Relaxed structures: MgRh

The outermost plane of Rh on both faces of a (110) film of MgRh was replaced by Ni, Ir or Au. The film has 10 atoms in its cell. They relaxed, at the in-plane lattice that an earlier step gave it.

A (110) film of MgRh, about 11 Å thick, relaxed in PBEsol (VASP):
10
Lattice="3.0831 0 0 0 4.3602 0 0 0 21.7215" pbc="T T F"
Mg 0 2.18 6.402
Rh 1.542 0 6.646
Rh 1.542 2.18 8.635
Mg 0 0 8.735
Rh 1.542 0 10.861
Mg 0 2.18 10.861
Mg 0 0 12.987
Rh 1.542 2.18 13.087
Rh 1.542 0 15.076
Mg 0 2.18 15.32

A (110) film of MgRh, about 11 Å thick, with Ni for the outermost Rh, relaxed in PBEsol (VASP):
10
Lattice="3.0831 0 0 0 4.3602 0 0 0 21.9172" pbc="T T F"
Mg 0 2.18 6.507
Ni 1.542 0 6.915
Rh 1.542 2.18 8.628
Mg 0 0 8.88
Rh 1.542 0 10.959
Mg 0 2.18 10.959
Mg 0 0 13.037
Rh 1.542 2.18 13.289
Ni 1.542 0 15.002
Mg 0 2.18 15.41

A (110) film of MgRh, about 11 Å thick, with Ir for the outermost Rh, relaxed in PBEsol (VASP):
10
Lattice="3.0831 0 0 0 4.3602 0 0 0 21.9172" pbc="T T F"
Mg 0 2.18 6.397
Ir 1.542 0 6.776
Rh 1.542 2.18 8.683
Mg 0 0 8.869
Rh 1.542 0 10.959
Mg 0 2.18 10.959
Mg 0 0 13.048
Rh 1.542 2.18 13.234
Ir 1.542 0 15.141
Mg 0 2.18 15.52

A (110) film of MgRh, about 11 Å thick, with Au for the outermost Rh, relaxed in PBEsol (VASP):
10
Lattice="3.0831 0 0 0 4.3602 0 0 0 21.9172" pbc="T T F"
Mg 0 2.18 6.431
Au 1.542 0 6.646
Rh 1.542 2.18 8.685
Mg 0 0 8.862
Rh 1.542 0 10.959
Mg 0 2.18 10.959
Mg 0 0 13.055
Rh 1.542 2.18 13.232
Au 1.542 0 15.271
Mg 0 2.18 15.486
